NbTaSi2 (Amm2)

This crystal was built from TiTaSi2 (Pmm2; itself made from TiSi by substitution) by replacing Ti by Nb.

Method
PBE: plane-wave DFT (VASP), gave the structure
PET-OMAD-S: machine-learned potential, relaxed for itself

Computing times, on virtual CPUs of a shared server
Method | k-points | One run
PBE (VASP) | 4×13×13 | 2 min on 1 CPU
r2SCAN+rVV10 (VASP) | 4×13×13 | 5.4 min on 2 CPUs
PET-OMAD-S | n/a | under 1 s on 1 CPU
One run is the wall time to compute the 4-atom cell from scratch, at fixed geometry with those k-points, plus any analysis of its bands, orbitals and charges, which differs between methods.

The density of states is a broadened average over interpolated bands, and can be 20% or more from the value at the Fermi level itself. The Fermi velocity is from interpolated bands, which at times puts it 10 to 20% too low.

Structure
data_NbTaSi2
_symmetry_space_group_name_H-M 'Amm2'
_symmetry_Int_Tables_number 38
_cell_length_a 7.993
_cell_length_b 3.26
_cell_length_c 4.935
_cell_angle_alpha 90
_cell_angle_beta 90
_cell_angle_gamma 90
loop_
_atom_site_label
_atom_site_fract_x
_atom_site_fract_y
_atom_site_fract_z
Si1 0.2493 0 0.619
Nb1 0 0 0.9835
Ta1 0.5 0 0.9816

Stability
At 0 K, PET-OMAD-S finds it unstable, with imaginary vibration in a supercell of 64 atoms (down to 68i cm⁻¹).

Properties
Formation energy (eV/atom): PBE gives −0.318, PET-OMAD-S gives −0.401
Volume per atom (Å³): PBE gives 16.08, PET-OMAD-S gives 15.67
Bulk modulus (GPa): PET-OMAD-S gives 173
Density of states at E_F (states/eV per atom): PBE gives 0.39
Mean Fermi velocity (10⁵ m/s): PBE gives 6.8

It has no band gap in PBE, and the states at the Fermi level are mainly Nb d and Ta d.